Relaxed structures: Mo4S3Se4Te

In Mo4S3Se4Te, one Se atom in 8 (site 4 of 4) was replaced by P or As. All runs used one cell of 24 atoms, in which the atoms and the lattice relaxed.

P substituting for Se (site 4 of 4) in Mo4S3Se4Te (Pm), 1 in 8, relaxed in r2SCAN+D3(BJ):
24
Lattice="5.6773 -3.2817 -0.0304 -5.6773 -3.2817 0.0304 0.0727 -3.2817 -12.7144" pbc="T T T"
Te 1.906 -6.562 -11.28
Te -3.771 -6.565 -11.25
Se -0.93 -8.204 -11.028
Se -0.928 -4.923 -11.023
Mo 0.952 -8.204 -9.356
Mo 3.828 -6.562 -9.369
Mo -1.849 -6.565 -9.338
Mo 0.954 -4.923 -9.347
S 1.926 -6.572 -7.889
S 4.768 -4.923 -7.867
S 1.926 -3.273 -7.889
S -0.92 -4.923 -7.842
Se -1.86 -6.568 -4.882
Se 0.994 -4.923 -4.93
Se -1.86 -3.277 -4.882
P -4.688 -4.923 -4.752
Mo -0.881 -4.923 -3.254
Mo 1.912 -3.26 -3.255
Mo -3.765 -3.303 -3.224
Mo -0.856 -1.641 -3.245
S 0.984 -4.923 -1.761
S 0.999 -1.641 -1.722
Se -1.823 -3.292 -1.58
Se 3.855 -3.271 -1.61

P substituting for Se (site 4 of 4) in Mo4S3Se4Te (Pm), 1 in 8, relaxed in PBE+D3(BJ):
24
Lattice="5.6326 -3.2574 -0.0292 -5.6326 -3.2574 0.0292 0.0709 -3.2574 -12.4152" pbc="T T T"
Te -3.745 -6.517 -11.056
Te 1.887 -6.513 -11.085
Se -0.925 -8.144 -10.833
Se -0.921 -4.886 -10.826
Mo 3.794 -6.513 -9.15
Mo 0.944 -8.144 -9.139
Mo -1.839 -6.517 -9.121
Mo 0.948 -4.886 -9.126
S 1.907 -6.527 -7.658
S 1.907 -3.245 -7.658
S -0.915 -4.886 -7.618
S 4.732 -4.886 -7.64
Se 0.988 -4.886 -4.856
Se -1.845 -6.519 -4.813
Se -1.845 -3.253 -4.813
P -4.65 -4.886 -4.691
Mo -0.875 -4.886 -3.165
Mo 1.901 -3.24 -3.166
Mo -0.855 -1.629 -3.16
Mo -3.731 -3.275 -3.137
S 0.978 -4.886 -1.659
S 0.991 -1.629 -1.63
Se -1.806 -3.266 -1.475
Se 3.826 -3.249 -1.504

As substituting for Se (site 4 of 4) in Mo4S3Se4Te (Pm), 1 in 8, relaxed in r2SCAN+D3(BJ):
24
Lattice="5.6874 -3.288 -0.0311 -5.6874 -3.288 0.0311 0.0744 -3.288 -12.7165" pbc="T T T"
Te -3.782 -6.578 -11.255
Te 1.906 -6.574 -11.286
Se -0.935 -8.22 -11.032
Se -0.932 -4.932 -11.028
Mo 0.95 -8.22 -9.363
Mo 3.832 -6.575 -9.376
Mo 0.952 -4.932 -9.353
Mo -1.855 -6.577 -9.345
S 1.927 -6.584 -7.9
S 4.772 -4.932 -7.878
S 1.927 -3.28 -7.9
S -0.925 -4.932 -7.849
Se -1.857 -6.58 -4.859
As -4.692 -4.932 -4.882
Se 0.999 -4.932 -4.908
Se -1.857 -3.284 -4.859
Mo -0.878 -4.932 -3.235
Mo -3.758 -3.292 -3.203
Mo 1.93 -3.284 -3.234
Mo -0.872 -1.644 -3.223
S 0.991 -4.932 -1.741
S 1.007 -1.644 -1.739
Se -1.821 -3.299 -1.558
Se 3.866 -3.277 -1.589

As substituting for Se (site 4 of 4) in Mo4S3Se4Te (Pm), 1 in 8, relaxed in PBE+D3(BJ):
24
Lattice="5.6424 -3.2635 -0.0293 -5.6424 -3.2635 0.0293 0.0714 -3.2635 -12.4203" pbc="T T T"
Te -3.756 -6.53 -11.064
Te 1.886 -6.524 -11.093
Se -0.931 -8.159 -10.839
Se -0.926 -4.895 -10.833
Mo 3.797 -6.526 -9.158
Mo 0.942 -8.159 -9.149
Mo -1.845 -6.528 -9.129
Mo 0.944 -4.895 -9.133
S 1.906 -6.539 -7.671
S 4.735 -4.895 -7.653
S 1.906 -3.251 -7.671
S -0.921 -4.895 -7.626
Se -1.843 -6.53 -4.793
As -4.654 -4.895 -4.826
Se 0.993 -4.895 -4.837
Se -1.843 -3.26 -4.793
Mo -0.872 -4.895 -3.148
Mo -3.725 -3.265 -3.117
Mo 1.918 -3.262 -3.146
Mo -0.869 -1.632 -3.139
S 0.984 -4.895 -1.64
S 0.998 -1.632 -1.645
Se -1.805 -3.272 -1.455
Se 3.837 -3.255 -1.484
